Crystal record: MgCdGe2P3As (P1)

MgCdGe2P3As was built from Hg2Ge2P3As (C2) by replacing 50% of the Hg by Zn in an ordered pattern, then replacing Zn by Cd, then replacing Hg by Mg.

How was it computed?
Structure relaxed by r2SCAN in the program VASP. Also run on that structure: the hybrid HSE06 (VASP). Relaxed separately: PBEsol (VASP).

Computing times, on virtual CPUs of a shared Intel Xeon server
Method | k-points | One run
r2SCAN (VASP) | 7×7×7 | 4.8 min on 16 CPUs
PBEsol (VASP) | 7×7×7 | 3 min on 8 CPUs
HSE06 (VASP) | 6×6×6 | 40 min on 16 CPUs
One run is the wall time to compute the 8-atom cell from scratch, at fixed geometry with those k-points, plus any analysis of its bands, orbitals and charges, which differs between methods. HSE06 (VASP) takes its exact exchange from every second k-point along each axis.

The formation energy's elemental references include orthorhombic P. Optical values are for the mean permittivity over polarisations, from direct transitions, broadened by 0.1 eV or more, and lack excitons, local fields and phonons. They have a k-mesh of their own (10×10×10), which can leave them a few per cent off. For HSE06 they come from the transitions of r2SCAN, all moved by the difference between the direct gaps, which can jump by a few tenths of an eV where that gap changes its k-point or its bands. The onset of absorption is not the band gap. In tests on known crystals, it was typically 23% too low in PBEsol and 8% too low in r2SCAN, but 9% too high with the hybrid HSE06. In tests on transparent crystals, the index at 589 nm was typically 11% too high in PBEsol and 6% too high in r2SCAN, and 3 or 4% off with the hybrid HSE06.

What does the calculation predict?
Property | r2SCAN | HSE06 | PBEsol
Band gap (eV) | 1.51 | 1.94 | 1.05
Formation energy (eV/atom) | −0.275 | n/a | −0.179
Volume per atom (Å³) | 22.85 | n/a | 22.68
Onset of strong absorption (10 per μm), in eV | 2.16 | 2.56 | 1.80
Reflectance at 589 nm (%) | 38.2 | 32.5 | 44.2
Refractive index at 589 nm | 4.21 | 3.65 | 4.46

In r2SCAN the gap is direct; the valence edge is mainly P p and As p; the conduction edge is mainly P s and Ge s.

What is known of its stability?
At 0 K, the machine-learned potential MACE-MPA-0 finds no imaginary vibration in a supercell of 64 atoms.

Where are the atoms?
The crystal is triclinic (P1). Its primitive cell in POSCAR format:
MgCdGe2P3As
1.0
6.1313 -2.8885 -0.0564
6.1351 2.8968 -0.0611
-2.6803 -0.006 5.1783
P Ge As Cd Mg
3 2 1 1 1
Direct
0.7287 0.2686 0.4954
0.0105 0.4927 0.2851
0.5173 0.9875 0.7183
0.6411 0.6121 0.3813
0.3879 0.3594 0.6185
0.2826 0.7131 0.002
0.1318 0.1264 0.8711
0.872 0.8685 0.1283

Mg has 1 As at 2.60 and 3 P at 2.52 to 2.54 Å; Cd has 1 As at 2.65 and 3 P at 2.56 to 2.58 Å; Ge has 1 As at 2.43 and 3 P at 2.33 to 2.34 Å.